Relaxed structures: TiTa3NbC5

One point defect at a time was put into TiTa3NbC5: C vacancy (next to 1 Nb and 5 Ta); Ta vacancy (site 3 of 3). The perfect cell has 30 atoms. Its lattice was held, and the atoms relaxed.

TiTa3NbC5 (Cm), relaxed in r2SCAN:
{"group": "Cm", "cell": {"a": 10.419, "b": 3.139, "c": 7.703, "beta": 119.47}, "sites": [["C", "2a", 0.1008, 0.5, 0.9009], ["C", "2a", 0.2022, 0, 0.297], ["C", "2a", 0.3012, 0.5, 0.7021], ["C", "2a", 0.3979, 0, 0.0988], ["C", "2a", 0.4978, 0.5, 0.5008], ["Nb", "2a", 0.0955, 0.5, 0.3966], ["Ta", "2a", 0.0055, 0, 0.0057], ["Ta", "2a", 0.2021, 0, 0.8055], ["Ta", "2a", 0.3952, 0, 0.5911], ["Ti", "2a", 0.3019, 0.5, 0.2015]]}

TiTa3NbC5 (Cm), relaxed in PBEsol:
{"group": "Cm", "cell": {"a": 10.357, "b": 3.121, "c": 7.654, "beta": 119.47}, "sites": [["C", "2a", 0.1009, 0.5, 0.9015], ["C", "2a", 0.2023, 0, 0.297], ["C", "2a", 0.301, 0.5, 0.7017], ["C", "2a", 0.3977, 0, 0.0997], ["C", "2a", 0.4979, 0.5, 0.4998], ["Nb", "2a", 0.0966, 0.5, 0.397], ["Ta", "2a", 0.0043, 0, 0.005], ["Ta", "2a", 0.2014, 0, 0.8044], ["Ta", "2a", 0.3962, 0, 0.5926], ["Ti", "2a", 0.3016, 0.5, 0.2013]]}

A neutral C vacancy (next to 1 Nb and 5 Ta) in TiTa3NbC5 (Cm), 30-atom cell, relaxed in r2SCAN:
29
Lattice="5.2096 -4.7088 -0.0002 5.2096 4.7088 -0.0002 -3.7891 0 6.7064" pbc="T T T"
C 3.78 -3.138 0.671
C 3.776 0 0.673
C 3.78 3.138 0.671
Ta 2.41 -1.629 1.273
Ta 7.563 0 1.315
Ta 2.41 1.629 1.273
C 6.153 -1.583 1.999
C 6.153 1.583 1.999
Ta 4.765 0 2.729
Ta 4.704 -3.08 2.765
Ta 4.704 3.08 2.765
C 3.345 -1.569 3.344
C -1.857 0 3.34
C 3.345 1.569 3.344
Nb 1.931 -3.134 4.045
Nb 1.931 3.134 4.045
Nb 1.969 0 4.087
C 0.448 -1.559 4.702
C 5.658 0 4.724
C 0.448 1.559 4.702
Ti 4.248 -1.597 5.361
Ti -0.958 0 5.358
Ti 4.248 1.597 5.361
C 2.847 0 6.027
C 2.852 -3.153 6.054
C 2.852 3.153 6.054
Ta 6.551 0 6.621
Ta 1.385 -1.576 6.674
Ta 1.385 1.576 6.674

A neutral C vacancy (next to 1 Nb and 5 Ta) in TiTa3NbC5 (Cm), 30-atom cell, relaxed in PBEsol:
29
Lattice="5.1784 -4.6821 0.0002 5.1784 4.6821 0.0002 -3.7658 0 6.6632" pbc="T T T"
C 3.758 -3.12 0.664
C 3.754 0 0.665
C 3.758 3.12 0.664
Ta 2.396 -1.616 1.272
Ta 7.523 0 1.312
Ta 2.396 1.616 1.272
C 6.117 -1.574 1.99
C 6.117 1.574 1.99
Ta 4.674 -3.066 2.738
Ta 4.728 0 2.704
Ta 4.674 3.066 2.738
C 3.32 -1.561 3.328
C -1.852 0 3.326
C 3.32 1.561 3.328
Nb 1.91 -3.113 4.015
Nb 1.91 3.113 4.015
Nb 1.949 0 4.062
C 0.445 -1.548 4.672
C 5.624 0 4.695
C 0.445 1.548 4.672
Ti 4.226 -1.588 5.328
Ti -0.95 0 5.325
Ti 4.226 1.588 5.328
C 2.84 -3.136 6.009
C 2.836 0 5.983
C 2.84 3.136 6.009
Ta 1.387 -1.569 6.637
Ta 6.523 0 6.583
Ta 1.387 1.569 6.637

A neutral Ta vacancy (site 3 of 3) in TiTa3NbC5 (Cm), 30-atom cell, relaxed in r2SCAN:
29
Lattice="5.2096 -4.7088 -0.0002 5.2096 4.7088 -0.0002 -3.7891 0 6.7064" pbc="T T T"
Ta 5.208 -1.544 0.005
Ta 5.208 1.544 0.005
Ta 0.004 0 0.057
C 3.786 0 0.582
C 3.789 -3.135 0.669
C 3.789 3.135 0.669
Ta 2.464 -1.519 1.327
Ta 2.464 1.519 1.327
Ta 7.521 0 1.378
C 6.188 -1.608 1.982
C 0.963 0 2.011
C 6.188 1.608 1.982
Ta 4.737 -3.064 2.715
Ta 4.737 3.064 2.715
C -1.892 0 3.349
C 3.298 -1.608 3.369
C 3.298 1.608 3.369
Nb 1.804 -3.198 4.031
Nb 1.973 0 3.974
Nb 1.804 3.198 4.031
C 0.439 -1.579 4.702
C 0.439 1.579 4.702
C 5.68 0 4.787
Ti 4.241 -1.545 5.331
Ti -0.971 0 5.293
Ti 4.241 1.545 5.331
C 2.853 -3.151 6.038
C 2.865 0 6.029
C 2.853 3.151 6.038

A neutral Ta vacancy (site 3 of 3) in TiTa3NbC5 (Cm), 30-atom cell, relaxed in PBEsol:
29
Lattice="5.1784 -4.6821 0.0002 5.1784 4.6821 0.0002 -3.7658 0 6.6632" pbc="T T T"
Ta 5.179 -1.54 0.004
Ta 0.004 0 0.046
Ta 5.179 1.54 0.004
C 3.767 0 0.592
C 3.764 -3.119 0.658
C 3.764 3.119 0.658
Ta 2.439 -1.515 1.321
Ta 2.439 1.515 1.321
Ta 7.484 0 1.362
C 6.143 -1.59 1.977
C 0.955 0 2
C 6.143 1.59 1.977
Ta 4.708 -3.061 2.694
Ta 4.708 3.061 2.694
C 3.283 -1.591 3.349
C -1.883 0 3.334
C 3.283 1.591 3.349
Nb 1.803 -3.172 4.006
Nb 1.949 0 3.961
Nb 1.803 3.172 4.006
C 0.436 -1.566 4.675
C 5.638 0 4.738
C 0.436 1.566 4.675
Ti 4.219 -1.541 5.3
Ti -0.962 0 5.267
Ti 4.219 1.541 5.3
C 2.842 -3.133 5.995
C 2.853 0 5.987
C 2.842 3.133 5.995
